Orthorhombic HfTaNbWSi2 from first principles

This crystal was derived from HfTa2WSi2 (Fmm2; itself made from Ta2Si by substitution) by replacing 50% of the Ta by Nb in an ordered pattern, then rearranging the Nb and Ta atoms into a pattern of space group Ama2.

Our DFT code relaxed the cell in r2SCAN, with our DFT code's soft PAW datasets, plane waves to 500 eV, Gaussian smearing of 0.1 eV. That geometry also served for the hybrid HSE06 (our DFT code). A copy was also relaxed with the machine-learned potential PET-MAD-S 1.6.

Computing times, on virtual CPUs of a shared AMD EPYC server
Method | k-points | One run
r2SCAN (our DFT code) | 7×6×6 | 2.5 min on 1 CPU
r2SCAN (GPAW) | 7×6×6 | not given
SCAN+rVV10 (VASP) | 7×6×6 | not given
r2SCAN+rVV10 (VASP) | 7×6×6 | not given
HSE06 (our DFT code) | 7×6×6 | 2.2 min on 8 CPUs
PET-MAD-S 1.6 | n/a | under 1 s on 1 CPU
PBEsol+DMFT (w2dynamics) | 8×6×6 | not given
One run is the wall time to compute the 12-atom cell from scratch, at fixed geometry with those k-points, plus any analysis of its bands, orbitals and charges, which differs between methods. DMFT's k-points and times are for primitive cells, which can have fewer atoms, and one run covers its bands and all the iterations of its loop.

HSE06 tends to make a metal's bands too wide and its moments too large, so a GGA is often nearer to measurement. The density of states is a broadened average over interpolated bands, and can be 20% or more from the value at the Fermi level itself. The k-mesh alone can make changes of about 3% in the density of states, so its trend here is hardly resolved.

The crystal is orthorhombic (Ama2). Its primitive cell in extended XYZ format, in Å:
12
Lattice="5.077 0 0 0 -4.3824 4.3652 0 -4.3679 -4.3797" pbc="T T T"
Si 1.272 -2.19 -2.152
Si 3.81 -6.565 -2.161
Si 3.81 -2.19 -2.152
Si 1.272 -6.565 -2.161
Hf 0.002 -4.374 -3.011
Hf 2.541 -4.386 1.361
Nb 0.002 -2.949 0.026
Nb 2.541 -1.438 0.028
Ta 2.541 -7.333 0.017
Ta 0.002 -5.805 0.02
W 0.002 -4.376 2.867
W 2.541 -4.388 -1.505

Formation energy (eV/atom): r2SCAN gives −0.527, PET-MAD-S 1.6 gives −0.534
Volume per atom (Å³): r2SCAN gives 16.19, PET-MAD-S 1.6 gives 16.13
Bulk modulus (GPa): PET-MAD-S 1.6 gives 180
Density of states within 0.4 eV of E_F (states/eV per atom): r2SCAN gives 0.59, HSE06 gives 0.47

It has no band gap in r2SCAN, and the states at the Fermi level are mainly W d, Nb d and Ta d. It has none in HSE06 either. Dynamical mean-field theory (PBEsol+DMFT in w2dynamics; U = 3 eV and J = 0.48 eV on Nb d) describes the paramagnet at 600 K. Such results depend on U and J. The paramagnet is a Fermi liquid. It has a mass enhancement of 1.0 and no large unscreened d moment.

At 0 K, PET-MAD-S 1.6 finds no imaginary vibration in a supercell of 24 atoms.